Computed properties of Sn4HgSe5 (I4/mmm)

Sn4HgSe5 was modelled from Pb4HgTe5 (I4/mmm) by replacing Te by Se, then replacing Pb by Sn.

The geometry is from r2SCAN (VASP, 450 eV cutoff) under symmetry constraints. Values from PBEsol (VASP), the machine-learned potential PET-OMat-S and GAM (VASP) follow a separate relaxation.

Computing times, on virtual CPUs of a shared Intel Xeon server
Method | k-points | One run
r2SCAN (VASP) | 7×7×7 | 3.2 min on 6 CPUs
PBEsol (VASP) | 7×7×7 | 4.6 min on 1 CPU
GAM (VASP) | 7×7×7 | 4.2 min on 2 CPUs
HSE06 (VASP) | 8×8×8 | 2.3 h on 16 CPUs
PET-OMat-S | n/a | under 1 s on 1 CPU
One run is the wall time to compute the 10-atom cell from scratch, at fixed geometry with those k-points, plus any analysis of its bands, orbitals and charges, which differs between methods. HSE06 (VASP) takes its exact exchange from every second k-point along each axis.

A machine-learned potential finds that this structure, once disturbed, distorts and gains at least 8 meV per atom. GAM is a nonseparable gradient functional of the Minnesota family, made for molecules, including those with transition metals. The density of states is a broadened average over interpolated bands, and can be 20% or more from the value at the Fermi level itself.

data_Sn4HgSe5
_symmetry_space_group_name_H-M 'I4/mmm'
_symmetry_Int_Tables_number 139
_cell_length_a 4.185
_cell_length_b 4.185
_cell_length_c 30.251
_cell_angle_alpha 90
_cell_angle_beta 90
_cell_angle_gamma 90
loop_
_atom_site_label
_atom_site_fract_x
_atom_site_fract_y
_atom_site_fract_z
Se1 0 0 0.5
Se2 0 0 0.1029
Se3 0 0 0.3014
Hg1 0 0 0
Sn1 0 0 0.1985
Sn2 0 0 0.4021

Property | Method and value
Formation energy (eV/atom) | r2SCAN gives −0.355, PBEsol gives −0.380, PET-OMat-S gives −0.365, GAM gives −0.229
Volume per atom (Å³) | r2SCAN gives 26.49, PBEsol gives 25.58, PET-OMat-S gives 27.23, GAM gives 30.27
Bulk modulus (GPa) | PET-OMat-S gives 45
Density of states at E_F (states/eV per atom) | r2SCAN gives 0.23, PBEsol gives 0.25, GAM gives 0.30

It has no band gap in r2SCAN. It has none in HSE06 either.

At 0 K, PET-OMat-S finds a vibration that is very soft or unstable.